Relaxed structures: Sr2RhO2S2

Biaxial strain was applied to Sr2RhO2S2 in the (001) plane. Positive strain is tensile. Indices refer to the conventional cell of the ordered crystal (Imm2). The atoms and the rest of the lattice relaxed, so that the only stress is the imposed one.

Sr2RhO2S2 (Imm2), +1% biaxial strain in the (001) plane, spin-polarized, relaxed in PBE (VASP):
{"group": "Imm2", "cell": {"a": 4.059, "b": 4.586, "c": 14.254}, "sites": [["O", "2a", 0, 0, 0.4627], ["O", "2b", 0, 0.5, 0.8383], ["Rh", "2b", 0, 0.5, 0.9788], ["S", "2a", 0, 0, 0.0203], ["S", "2b", 0, 0.5, 0.1603], ["Sr", "2b", 0, 0.5, 0.3683], ["Sr", "2b", 0, 0.5, 0.6714]]}

Sr2RhO2S2 (Imm2), +2% biaxial strain in the (001) plane, spin-polarized, relaxed in PBE (VASP):
{"group": "Imm2", "cell": {"a": 4.099, "b": 4.632, "c": 14.163}, "sites": [["O", "2a", 0, 0, 0.4629], ["O", "2b", 0, 0.5, 0.8381], ["Rh", "2b", 0, 0.5, 0.9788], ["S", "2a", 0, 0, 0.02], ["S", "2b", 0, 0.5, 0.1603], ["Sr", "2b", 0, 0.5, 0.3693], ["Sr", "2b", 0, 0.5, 0.6706]]}

Sr2RhO2S2 (Imm2), +3% biaxial strain in the (001) plane, spin-polarized, relaxed in PBE (VASP):
{"group": "Imm2", "cell": {"a": 4.139, "b": 4.677, "c": 14.073}, "sites": [["O", "2a", 0, 0, 0.4631], ["O", "2b", 0, 0.5, 0.838], ["Rh", "2b", 0, 0.5, 0.9789], ["S", "2a", 0, 0, 0.0196], ["S", "2b", 0, 0.5, 0.1603], ["Sr", "2b", 0, 0.5, 0.3702], ["Sr", "2b", 0, 0.5, 0.6698]]}

Sr2RhO2S2 (Imm2), +3% biaxial strain in the (001) plane, other dimensions held, spin-polarized, relaxed in PBE (VASP):
{"group": "Imm2", "cell": {"a": 4.139, "b": 4.677, "c": 14.346}, "sites": [["O", "2a", 0, 0, 0.4621], ["O", "2b", 0, 0.5, 0.8389], ["Rh", "2b", 0, 0.5, 0.9781], ["S", "2a", 0, 0, 0.0194], ["S", "2b", 0, 0.5, 0.1598], ["Sr", "2b", 0, 0.5, 0.3706], ["Sr", "2b", 0, 0.5, 0.6711]]}
